Crystal record: Ba3EuF8 (P4mm)

The starting structure is that of Ba3SrF4Cl4 (P4mm), with Sr replaced by Eu, and Cl replaced by F.

Method
VASP relaxed the atoms and the lattice in PBE+U, with PBE PAW potentials (F, Ba_sv_GW, Eu), a 520 eV cutoff, Gaussian smearing of 0.05 eV, U = 6 eV on Eu f and 6×6×2 k-points along the computed cell's own vectors. The spins are collinear and spin–orbit coupling is left out, so no moment has an orbital part. An atom's moment is the part within a sphere round it, so the atoms' moments needn't add up to the cell's. In a test, a search of spin orders like the one below ended with antiparallel spins for three in four known antiferromagnets, and with parallel ones for seven in eight ferromagnets.

Computing times, on virtual CPUs of a shared Intel Xeon server
Method | k-points | Work | Runs | Total CPU time
PBE+U (VASP) | 6×6×2 | 1 cell of 12 atoms, relaxed | 7 | 8.7 h
A total includes any relaxation, mostly from another method's geometry, and further runs for band edges, spin states, other properties or references, whose cells and meshes can differ.

A machine-learned potential finds that the relaxed structure, once disturbed, distorts and gains about 40 meV per atom or more. The PBE+U formation energy is against the pure elements, each relaxed by the same method. It includes the fitted corrections of Wang et al. (2021) that the Materials Project uses: −0.462 eV for each F. In a test on known compounds, such values lay typically 0.05 eV per atom from measured enthalpies, and over 0.18 in one case of ten. It doesn't show whether the crystal is stable against other compounds.

Results
Property | Method and value
Net spin moment of the 12-atom cell | PBE+U gives 7.00 μB
Formation energy | PBE+U gives −4.119 eV/atom
Volume | PBE+U gives 18.02 Å³ per atom

In PBE+U the state given has parallel spins, and a gap at the computed k-points. Its spins started with sizes of 7 μB on Eu. The crystal was first relaxed from a start with parallel spins, and two other patterns of signs were then tried at that geometry. The first state is the one given. The nearest other had antiparallel spins that cancel, and lay within 1 meV per atom of Eu of it, above or below. So small a difference leaves the true order open. The relaxation kept the symmetry of the atoms and their starting spins. Any distortions of under 0.02 Å were then averaged out.

Structure
The crystal is tetragonal (P4mm). Its 12-atom cell in fractional coordinates:
a, b, c = 4.031, 4.031, 13.31 Å; α, β, γ = 90°, 90°, 90°
F 0.5 0 0.0028
F 0.5 0 0.4912
F 0 0.5 0.0028
F 0 0.5 0.4912
F 0.5 0.5 0.1948
F 0.5 0.5 0.6784
F 0 0 0.3208
F 0 0 0.8142
Ba 0.5 0.5 0.8794
Ba 0 0 0.1275
Ba 0 0 0.6153
Eu 0.5 0.5 0.3817

Spin moments in μB, in the same order of atoms:
PBE+U: 0.00 −0.01 0.00 −0.01 −0.01 0.00 −0.01 0.00 0.00 0.00 0.00 6.74